Relaxed structures: Rb2O

One point defect at a time was put into Rb2O: Rb vacancy (site 2 of 2); H interstitial. The perfect cell has 24 atoms. Its lattice was held, and the atoms relaxed.

A neutral Rb vacancy (site 2 of 2) in Rb2O (R-3m), 24-atom cell, spin-polarized, relaxed in PBEsol:
{"group": "R3m", "cell": {"a": 8.343, "c": 37.702}, "sites": [["O", "3a", 0, 0, 0.4091], ["O", "3a", 0, 0, 0.6087], ["O", "9b", 0.0271, 0.5136, 0.596], ["O", "9b", 0.1669, 0.3337, 0.7308], ["Rb", "3a", 0, 0, 0.0976], ["Rb", "3a", 0, 0, 0.6975], ["Rb", "3a", 0, 0, 0.8907], ["Rb", "9b", 0.0119, 0.5059, 0.9061], ["Rb", "9b", 0.1727, 0.3455, 0.4356], ["Rb", "9b", 0.176, 0.3521, 0.6332], ["Rb", "9b", 0.1781, 0.3562, 0.0345]]}

A neutral H interstitial in Rb2O (R-3m), 24-atom cell, spin-polarized, relaxed in PBEsol:
{"group": "R3m", "cell": {"a": 8.343, "c": 37.702}, "sites": [["H", "3a", 0, 0, 0.9355], ["O", "3a", 0, 0, 0.1007], ["O", "3a", 0, 0, 0.9096], ["O", "9b", 0.0017, 0.5009, 0.8997], ["O", "9b", 0.1668, 0.3337, 0.4294], ["Rb", "3a", 0, 0, 0.1965], ["Rb", "3a", 0, 0, 0.3934], ["Rb", "3a", 0, 0, 0.6042], ["Rb", "3a", 0, 0, 0.793], ["Rb", "9b", 0.001, 0.5005, 0.2029], ["Rb", "9b", 0.1696, 0.3392, 0.1283], ["Rb", "9b", 0.1697, 0.3394, 0.7278], ["Rb", "9b", 0.1855, 0.3709, 0.9383]]}
